Relaxed structures: Tl

Hydrostatic pressure was applied to Tl. The atoms and the lattice relaxed at each pressure.

Tl (P63/mmc), relaxed in r2SCAN (VASP):
{"group": "P6_3/mmc", "cell": {"a": 3.573, "c": 5.473}, "sites": [["Tl", "2c", "1/3", "2/3", 0.25]]}

Tl (P63/mmc), at 0.5 GPa, relaxed in r2SCAN (VASP):
{"group": "P6_3/mmc", "cell": {"a": 3.549, "c": 5.459}, "sites": [["Tl", "2c", "1/3", "2/3", 0.25]]}

Tl (P63/mmc), at 0.5 GPa, relaxed in PBEsol (Quantum ESPRESSO):
{"group": "P6_3/mmc", "cell": {"a": 3.468, "c": 5.399}, "sites": [["Tl", "2c", "1/3", "2/3", 0.25]]}

Tl (P63/mmc), at 0.5 GPa, relaxed in PBE (SIESTA):
{"group": "P6_3/mmc", "cell": {"a": 3.607, "c": 5.554}, "sites": [["Tl", "2c", "1/3", "2/3", 0.25]]}

Tl (P63/mmc), at 1 GPa, relaxed in r2SCAN (VASP):
{"group": "P6_3/mmc", "cell": {"a": 3.529, "c": 5.444}, "sites": [["Tl", "2c", "1/3", "2/3", 0.25]]}

Tl (P63/mmc), at 1 GPa, relaxed in PBEsol (Quantum ESPRESSO):
{"group": "P6_3/mmc", "cell": {"a": 3.453, "c": 5.382}, "sites": [["Tl", "2c", "1/3", "2/3", 0.25]]}

Tl (P63/mmc), at 1 GPa, relaxed in PBE (SIESTA):
{"group": "P6_3/mmc", "cell": {"a": 3.584, "c": 5.534}, "sites": [["Tl", "2c", "1/3", "2/3", 0.25]]}

Tl (P63/mmc), at 2 GPa, relaxed in r2SCAN (VASP):
{"group": "P6_3/mmc", "cell": {"a": 3.494, "c": 5.411}, "sites": [["Tl", "2c", "1/3", "2/3", 0.25]]}

Tl (P63/mmc), at 2 GPa, relaxed in PBEsol (Quantum ESPRESSO):
{"group": "P6_3/mmc", "cell": {"a": 3.424, "c": 5.351}, "sites": [["Tl", "2c", "1/3", "2/3", 0.25]]}

Tl (P63/mmc), at 2 GPa, relaxed in PBE (VASP):
{"group": "P6_3/mmc", "cell": {"a": 3.528, "c": 5.479}, "sites": [["Tl", "2c", "1/3", "2/3", 0.25]]}
